Relaxed structures: Ag3Sb

Biaxial strain was applied to Ag3Sb in the (010) plane. Positive strain is tensile. The atoms and the rest of the lattice relaxed, so that the only stress is the imposed one.

Ag3Sb (Pmmn), relaxed in PBEsol (VASP):
{"group": "Pmmn", "origin": 2, "cell": {"a": 4.797, "b": 5.913, "c": 5.251}, "sites": [["Ag", "2b", 0.25, 0.75, 0.3236], ["Ag", "4e", 0.25, 0.5013, 0.845], ["Sb", "2a", 0.25, 0.25, 0.3366]]}

Ag3Sb (Pmmn), +1% biaxial strain in the (010) plane, relaxed in PBEsol (VASP):
{"group": "Pmmn", "origin": 2, "cell": {"a": 4.845, "b": 5.85, "c": 5.304}, "sites": [["Ag", "2b", 0.25, 0.75, 0.3231], ["Ag", "4e", 0.25, 0.5013, 0.8462], ["Sb", "2a", 0.25, 0.25, 0.3377]]}

Ag3Sb (Pmmn), +2% biaxial strain in the (010) plane, relaxed in PBEsol (VASP):
{"group": "Pmmn", "origin": 2, "cell": {"a": 4.893, "b": 5.793, "c": 5.356}, "sites": [["Ag", "2b", 0.25, 0.75, 0.3219], ["Ag", "4e", 0.25, 0.5013, 0.8468], ["Sb", "2a", 0.25, 0.25, 0.3383]]}

Ag3Sb (Pmmn), +3% biaxial strain in the (010) plane, relaxed in PBEsol (VASP):
{"group": "Pmmn", "origin": 2, "cell": {"a": 4.941, "b": 5.743, "c": 5.409}, "sites": [["Ag", "2b", 0.25, 0.75, 0.3202], ["Ag", "4e", 0.25, 0.5013, 0.8471], ["Sb", "2a", 0.25, 0.25, 0.3386]]}

Ag3Sb (Pmmn), +3% biaxial strain in the (010) plane, other dimensions held, relaxed in PBEsol (VASP):
{"group": "Pmmn", "origin": 2, "cell": {"a": 4.941, "b": 5.913, "c": 5.409}, "sites": [["Ag", "2b", 0.25, 0.75, 0.32], ["Ag", "4e", 0.25, 0.5015, 0.8475], ["Sb", "2a", 0.25, 0.25, 0.3367]]}
